Relaxed structures: Y2ScInN4

In Y2ScInN4, every In atom was replaced by Al or Ga. Each began in the structure of Y2ScInN4, and the atoms and the lattice relaxed within its symmetry.

Y2ScInN4 (R-3m), relaxed in PBEsol (VASP):
{"group": "R-3m", "cell": {"a": 3.354, "c": 32.168}, "sites": [["In", "3b", 0, 0, 0.5], ["N", "6c", 0, 0, 0.1252], ["N", "6c", 0, 0, 0.3726], ["Sc", "3a", 0, 0, 0], ["Y", "6c", 0, 0, 0.25]]}

Y2ScAlN4 (R-3m), relaxed in PBEsol (VASP):
{"group": "R-3m", "cell": {"a": 3.252, "c": 31.477}, "sites": [["Al", "3b", 0, 0, 0.5], ["N", "6c", 0, 0, 0.1315], ["N", "6c", 0, 0, 0.374], ["Sc", "3a", 0, 0, 0], ["Y", "6c", 0, 0, 0.2469]]}

Y2ScGaN4 (R-3m), held on the lattice of Y2ScInN4, relaxed in PBEsol (VASP):
{"group": "R-3m", "cell": {"a": 3.354, "c": 32.168}, "sites": [["Ga", "3b", 0, 0, 0.5], ["N", "6c", 0, 0, 0.1295], ["N", "6c", 0, 0, 0.374], ["Sc", "3a", 0, 0, 0], ["Y", "6c", 0, 0, 0.2473]]}
